Relaxed structures: TaCo2Al

In TaCo2Al, one Ta atom in 8 was replaced by Sc, Mn or Mo. All runs used one cell of 32 atoms, in which the atoms and the lattice relaxed.

Sc substituting for Ta in TaCo2Al (Fm-3m), 1 in 8, spin-polarized, relaxed in r2SCAN:
{"group": "Fm-3m", "cell": {"a": 11.85}, "sites": [["Al", "8c", 0.25, 0.25, 0.25], ["Al", "24e", 0, 0, 0.2497], ["Co", "32f", 0.1249, 0.1249, 0.3751], ["Co", "32f", 0.1279, 0.1279, 0.1279], ["Sc", "4a", 0, 0, 0], ["Ta", "4b", 0, 0, 0.5], ["Ta", "24d", 0, 0.25, 0.25]]}

Sc substituting for Ta in TaCo2Al (Fm-3m), 1 in 8, spin-polarized, relaxed in PBEsol:
{"group": "Fm-3m", "cell": {"a": 11.784}, "sites": [["Al", "8c", 0.25, 0.25, 0.25], ["Al", "24e", 0, 0, 0.2496], ["Co", "32f", 0.1249, 0.1249, 0.3751], ["Co", "32f", 0.1279, 0.1279, 0.1279], ["Sc", "4a", 0, 0, 0], ["Ta", "4b", 0, 0, 0.5], ["Ta", "24d", 0, 0.25, 0.25]]}

Mn substituting for Ta in TaCo2Al (Fm-3m), 1 in 8, spin-polarized, relaxed in r2SCAN:
{"group": "Fm-3m", "cell": {"a": 11.792}, "sites": [["Al", "8c", 0.25, 0.25, 0.25], ["Al", "24e", 0, 0, 0.2471], ["Co", "32f", 0.1248, 0.1248, 0.3752], ["Co", "32f", 0.1253, 0.1253, 0.1253], ["Mn", "4a", 0, 0, 0], ["Ta", "4b", 0, 0, 0.5], ["Ta", "24d", 0, 0.25, 0.25]]}

Mn substituting for Ta in TaCo2Al (Fm-3m), 1 in 8, spin-polarized, relaxed in PBEsol:
{"group": "Fm-3m", "cell": {"a": 11.726}, "sites": [["Al", "8c", 0.25, 0.25, 0.25], ["Al", "24e", 0, 0, 0.2469], ["Co", "32f", 0.1247, 0.1247, 0.3753], ["Co", "32f", 0.1248, 0.1248, 0.1248], ["Mn", "4a", 0, 0, 0], ["Ta", "4b", 0, 0, 0.5], ["Ta", "24d", 0, 0.25, 0.25]]}

Mo substituting for Ta in TaCo2Al (Fm-3m), 1 in 8, spin-polarized, relaxed in r2SCAN:
{"group": "Fm-3m", "cell": {"a": 11.829}, "sites": [["Al", "8c", 0.25, 0.25, 0.25], ["Al", "24e", 0, 0, 0.2492], ["Co", "32f", 0.1242, 0.1242, 0.1242], ["Co", "32f", 0.1248, 0.1248, 0.3752], ["Mo", "4a", 0, 0, 0], ["Ta", "4b", 0, 0, 0.5], ["Ta", "24d", 0, 0.25, 0.25]]}

Mo substituting for Ta in TaCo2Al (Fm-3m), 1 in 8, spin-polarized, relaxed in PBEsol:
{"group": "Fm-3m", "cell": {"a": 11.762}, "sites": [["Al", "8c", 0.25, 0.25, 0.25], ["Al", "24e", 0, 0, 0.2488], ["Co", "32f", 0.1244, 0.1244, 0.1244], ["Co", "32f", 0.1248, 0.1248, 0.3752], ["Mo", "4a", 0, 0, 0], ["Ta", "4b", 0, 0, 0.5], ["Ta", "24d", 0, 0.25, 0.25]]}
